Relaxed structures: K2SrZn2S4

In K2SrZn2S4, a fraction x of the S atoms was replaced by Se. Every composition used one cell of 9 atoms with 4 of these sites, and the atoms and the lattice relaxed.

K2SrZn2SeS3 (Cm), relaxed in PBEsol (GPAW):
{"group": "Cm", "cell": {"a": 15.703, "b": 4.014, "c": 7.778, "beta": 112.18}, "sites": [["K", "2a", 0.116, 0, 0.5528], ["K", "2a", 0.3765, 0.5, 0.4496], ["S", "2a", 0.027, 0.5, 0.7594], ["S", "2a", 0.213, 0, 0.1627], ["S", "2a", 0.4728, 0, 0.2491], ["Se", "2a", 0.2889, 0.5, 0.8174], ["Sr", "2a", 0.004, 0, 0.0073], ["Zn", "2a", 0.173, 0.5, 0.973], ["Zn", "2a", 0.3287, 0, 0.0288]]}

K2SrZn2SeS3 (Cm), relaxed in r2SCAN (VASP):
{"group": "Cm", "cell": {"a": 15.89, "b": 4.062, "c": 7.893, "beta": 112.63}, "sites": [["K", "2a", 0.1153, 0, 0.5532], ["K", "2a", 0.3763, 0.5, 0.4503], ["S", "2a", 0.0271, 0.5, 0.762], ["S", "2a", 0.2137, 0, 0.1595], ["S", "2a", 0.4729, 0, 0.2469], ["Se", "2a", 0.2885, 0.5, 0.8197], ["Sr", "2a", 0.0042, 0, 0.0077], ["Zn", "2a", 0.1729, 0.5, 0.9716], ["Zn", "2a", 0.3292, 0, 0.0292]]}

K2SrZn2Se2S2 (Cm), relaxed in PBEsol (GPAW):
{"group": "Cm", "cell": {"a": 15.784, "b": 4.055, "c": 7.964, "beta": 112.9}, "sites": [["K", "2a", 0.1257, 0, 0.5614], ["K", "2a", 0.3815, 0.5, 0.4461], ["S", "2a", 0.0257, 0.5, 0.7509], ["S", "2a", 0.286, 0.5, 0.8397], ["Se", "2a", 0.2106, 0, 0.1742], ["Se", "2a", 0.479, 0, 0.2491], ["Sr", "2a", 0.4954, 0.5, 0.9843], ["Zn", "2a", 0.1705, 0.5, 0.9692], ["Zn", "2a", 0.3255, 0, 0.0251]]}

K2SrZn2Se2S2 (Cm), relaxed in r2SCAN (VASP):
{"group": "Cm", "cell": {"a": 15.991, "b": 4.105, "c": 8.11, "beta": 113.64}, "sites": [["K", "2a", 0.1252, 0, 0.5623], ["K", "2a", 0.3821, 0.5, 0.445], ["S", "2a", 0.0247, 0.5, 0.7537], ["S", "2a", 0.2852, 0.5, 0.8429], ["Se", "2a", 0.2115, 0, 0.1701], ["Se", "2a", 0.4795, 0, 0.247], ["Sr", "2a", 0.4956, 0.5, 0.9852], ["Zn", "2a", 0.17, 0.5, 0.9676], ["Zn", "2a", 0.3261, 0, 0.026]]}

K2SrZn2Se3S (Cm), relaxed in PBEsol (GPAW):
{"group": "Cm", "cell": {"a": 15.92, "b": 4.098, "c": 8.221, "beta": 114.36}, "sites": [["K", "2a", 0.1188, 0, 0.5706], ["K", "2a", 0.3714, 0.5, 0.4344], ["S", "2a", 0.2146, 0, 0.1484], ["Se", "2a", 0.0177, 0.5, 0.7517], ["Se", "2a", 0.2883, 0.5, 0.829], ["Se", "2a", 0.4813, 0, 0.2583], ["Sr", "2a", 0.0056, 0, 0.01], ["Zn", "2a", 0.1737, 0.5, 0.97], ["Zn", "2a", 0.3286, 0, 0.0275]]}

K2SrZn2Se3S (Cm), relaxed in r2SCAN (VASP):
{"group": "Cm", "cell": {"a": 16.135, "b": 4.152, "c": 8.383, "beta": 115.17}, "sites": [["K", "2a", 0.1179, 0, 0.5719], ["K", "2a", 0.372, 0.5, 0.433], ["S", "2a", 0.2152, 0, 0.1449], ["Se", "2a", 0.017, 0.5, 0.7539], ["Se", "2a", 0.2875, 0.5, 0.8334], ["Se", "2a", 0.4826, 0, 0.2555], ["Sr", "2a", 0.0055, 0, 0.0094], ["Zn", "2a", 0.1733, 0.5, 0.968], ["Zn", "2a", 0.3291, 0, 0.0301]]}

K2SrZn2Se4 (C2/m), relaxed in HSE06 (VASP):
{"group": "C2/m", "cell": {"a": 16.361, "b": 4.2, "c": 8.264, "beta": 112.99}, "sites": [["K", "4i", 0.121, 0, 0.5576], ["Se", "4i", 0.0233, 0.5, 0.7536], ["Se", "4i", 0.2125, 0, 0.167], ["Sr", "2a", 0, 0, 0], ["Zn", "4i", 0.1727, 0.5, 0.9726]]}

K2SrZn2Se4 (C2/m), relaxed in PBEsol (GPAW):
{"group": "C2/m", "cell": {"a": 16.021, "b": 4.135, "c": 8.011, "beta": 111.54}, "sites": [["K", "4i", 0.1233, 0, 0.5527], ["Se", "4i", 0.0254, 0.5, 0.7484], ["Se", "4i", 0.2112, 0, 0.1727], ["Sr", "2a", 0, 0, 0], ["Zn", "4i", 0.1728, 0.5, 0.9744]]}

K2SrZn2Se4 (C2/m), relaxed in r2SCAN (VASP):
{"group": "C2/m", "cell": {"a": 16.244, "b": 4.186, "c": 8.168, "beta": 112.43}, "sites": [["K", "4i", 0.1223, 0, 0.5544], ["Se", "4i", 0.0247, 0.5, 0.7517], ["Se", "4i", 0.2123, 0, 0.1695], ["Sr", "2a", 0, 0, 0], ["Zn", "4i", 0.1727, 0.5, 0.9737]]}
